Relaxed structures: Pt6Ni5Al

Films of Pt6Ni5Al with (100) faces were cut to different thicknesses. Each has the bulk's composition, and bare surfaces. Indices refer to the conventional cell of the ordered crystal (C2/m). On the tetragonal axes of the simpler crystal in which Al and Ni aren't told apart, (100) is of the type {101}. The in-plane lattice was held at the bulk's, and all atoms relaxed.

The (100) surface of Pt6Ni5Al (C2/m), 6.5 Å film, spin-polarized, relaxed in PBEsol:
12
Lattice="5.4109 0 0 0 4.4721 0 0 0 17.3038" pbc="T T F"
Ni 0 1.302 6.509
Ni 2.705 1.29 6.535
Pt 1.35 3.571 6.54
Pt 4.061 3.571 6.54
Pt 1.355 1.784 8.652
Pt 4.056 1.784 8.652
Al 0 4.02 8.652
Ni 2.705 4.02 8.652
Ni 0 2.266 10.794
Ni 2.705 2.278 10.769
Pt 1.35 4.47 10.763
Pt 4.061 4.47 10.763

The (100) surface of Pt6Ni5Al (C2/m), 12.9 Å film, spin-polarized, relaxed in PBEsol:
24
Lattice="5.4109 0 0 0 4.4721 0 0 0 23.7588" pbc="T T F"
Ni 0 1.213 6.527
Pt 1.35 3.475 6.529
Pt 4.061 3.475 6.529
Ni 2.705 1.192 6.567
Al 0 3.996 8.631
Pt 1.357 1.759 8.671
Pt 4.054 1.759 8.671
Ni 2.705 3.99 8.665
Pt 1.355 0.116 10.802
Pt 4.056 0.116 10.802
Ni 0 2.343 10.805
Ni 2.705 2.361 10.815
Ni 0 0.755 12.944
Ni 2.705 0.773 12.954
Pt 1.351 3.001 12.956
Pt 4.06 3.001 12.956
Pt 1.349 1.357 15.087
Pt 4.062 1.357 15.087
Ni 0 3.599 15.094
Al 2.705 3.592 15.128
Ni 0 1.924 17.191
Ni 2.705 1.903 17.232
Pt 1.356 4.113 17.23
Pt 4.055 4.113 17.23

The (100) surface of Pt6Ni5Al (C2/m), 19.4 Å film, spin-polarized, relaxed in PBEsol:
36
Lattice="5.4109 0 0 0 4.4721 0 0 0 30.2139" pbc="T T F"
Ni 0 1.218 6.523
Pt 1.35 3.48 6.528
Pt 4.061 3.48 6.528
Ni 2.705 1.196 6.562
Al 0 4 8.63
Pt 1.357 1.763 8.667
Pt 4.054 1.763 8.667
Ni 2.705 3.994 8.664
Pt 1.355 0.115 10.799
Pt 4.056 0.115 10.799
Ni 0 2.339 10.805
Ni 2.705 2.358 10.811
Ni 0 0.742 12.955
Ni 2.705 0.764 12.954
Pt 1.35 2.986 12.953
Pt 4.061 2.986 12.953
Pt 1.344 1.332 15.107
Pt 4.067 1.332 15.107
Ni 0 3.568 15.107
Al 2.705 3.568 15.107
Ni 0 1.922 17.259
Ni 2.705 1.9 17.26
Pt 1.35 4.15 17.261
Pt 4.061 4.15 17.261
Ni 0 0.325 19.409
Ni 2.705 0.306 19.403
Pt 1.355 2.549 19.415
Pt 4.056 2.549 19.415
Pt 1.357 0.901 21.546
Pt 4.054 0.901 21.546
Al 0 3.136 21.583
Ni 2.705 3.142 21.55
Ni 0 1.446 23.691
Ni 2.705 1.468 23.652
Pt 1.35 3.656 23.686
Pt 4.061 3.656 23.686
